Relaxed structures: Th8Al15Zn

A second Zn atom was put on Al sites at different distances from the first, in Zn-doped ThAl2. All runs used one cell of 24 atoms, in which the atoms and the lattice relaxed.

Th8Al15Zn (R-3m), relaxed in r2SCAN:
{"group": "R-3m", "cell": {"a": 11.364, "c": 13.879}, "sites": [["Al", "9d", 0, 0.5, 0.5], ["Al", "18f", 0, 0.2501, 0], ["Al", "18h", 0.083, 0.166, 0.6654], ["Th", "6c", 0, 0, 0.1252], ["Th", "18h", 0.0007, 0.5003, 0.8753], ["Zn", "3b", 0, 0, 0.5]]}

Th8Al15Zn (R-3m), relaxed in PBEsol:
{"group": "R-3m", "cell": {"a": 11.282, "c": 13.764}, "sites": [["Al", "9d", 0, 0.5, 0.5], ["Al", "18f", 0, 0.25, 0], ["Al", "18h", 0.083, 0.166, 0.6653], ["Th", "6c", 0, 0, 0.1251], ["Th", "18h", 0.0005, 0.5003, 0.8757], ["Zn", "3b", 0, 0, 0.5]]}

Th4Al7Zn (Cmm2), close pair, relaxed in r2SCAN:
{"group": "Cmm2", "cell": {"a": 11.328, "b": 11.351, "c": 8.015}, "sites": [["Al", "4d", 0.126, 0, 0.3743], ["Al", "4e", 0, 0.1252, 0.1249], ["Al", "4e", 0, 0.3764, 0.1285], ["Al", "8f", 0.125, 0.2502, 0.875], ["Al", "8f", 0.2491, 0.3754, 0.6237], ["Th", "2a", 0, 0, 0.749], ["Th", "2b", 0, 0.5, 0.7513], ["Th", "4c", 0.25, 0.25, 0.2505], ["Th", "4d", 0.2499, 0.5, 0.9994], ["Th", "4e", 0, 0.2495, 0.4997], ["Zn", "4d", 0.1248, 0.5, 0.3751]]}

Th4Al7Zn (Cmm2), close pair, relaxed in PBEsol:
{"group": "Cmm2", "cell": {"a": 11.233, "b": 11.268, "c": 7.951}, "sites": [["Al", "4d", 0.1262, 0, 0.3743], ["Al", "4e", 0, 0.1251, 0.1248], ["Al", "4e", 0, 0.3764, 0.1289], ["Al", "8f", 0.1249, 0.2501, 0.875], ["Al", "8f", 0.249, 0.3755, 0.6236], ["Th", "2a", 0, 0, 0.749], ["Th", "2b", 0, 0.5, 0.7519], ["Th", "4c", 0.25, 0.25, 0.2509], ["Th", "4d", 0.2495, 0.5, 0.9992], ["Th", "4e", 0, 0.2497, 0.4991], ["Zn", "4d", 0.1244, 0.5, 0.3753]]}

Th4Al7Zn (C2221), middle pair, relaxed in r2SCAN:
{"group": "C222_1", "cell": {"a": 11.318, "b": 11.358, "c": 8.02}, "sites": [["Al", "4a", 0.1229, 0.5, 0], ["Al", "4a", 0.1252, 0, 0], ["Al", "4b", 0, 0.125, 0.25], ["Al", "8c", 0.1239, 0.2505, 0.9985], ["Al", "8c", 0.2483, 0.375, 0.7494], ["Th", "8c", 0.1254, 0.3745, 0.3742], ["Th", "8c", 0.1258, 0.1246, 0.6242], ["Zn", "4b", 0, 0.3749, 0.75]]}

Th4Al7Zn (C2221), middle pair, relaxed in PBEsol:
{"group": "C222_1", "cell": {"a": 11.219, "b": 11.273, "c": 7.957}, "sites": [["Al", "4a", 0.1227, 0.5, 0], ["Al", "4a", 0.125, 0, 0], ["Al", "4b", 0, 0.1249, 0.25], ["Al", "8c", 0.1237, 0.2504, 0.9983], ["Al", "8c", 0.2482, 0.375, 0.7492], ["Th", "8c", 0.1254, 0.3746, 0.3733], ["Th", "8c", 0.1261, 0.1246, 0.625], ["Zn", "4b", 0, 0.3749, 0.75]]}

Th4Al7Zn (P2/m), far pair, relaxed in r2SCAN:
{"group": "P2/m", "cell": {"a": 5.661, "b": 5.677, "c": 8.018, "beta": 90.34}, "sites": [["Al", "1b", 0, 0.5, 0], ["Al", "1e", 0.5, 0.5, 0], ["Al", "1g", 0.5, 0, 0.5], ["Al", "4o", 0.2478, 0.2491, 0.7486], ["Th", "2m", 0.2512, 0, 0.1245], ["Th", "2n", 0.2516, 0.5, 0.3755], ["Zn", "1c", 0, 0, 0.5]]}

Th4Al7Zn (P2/m), far pair, relaxed in PBEsol:
{"group": "P2/m", "cell": {"a": 5.614, "b": 5.636, "c": 7.952, "beta": 90.42}, "sites": [["Al", "1b", 0, 0.5, 0], ["Al", "1e", 0.5, 0.5, 0], ["Al", "1g", 0.5, 0, 0.5], ["Al", "4o", 0.2473, 0.2489, 0.7483], ["Th", "2m", 0.2501, 0, 0.1241], ["Th", "2n", 0.2531, 0.5, 0.3759], ["Zn", "1c", 0, 0, 0.5]]}
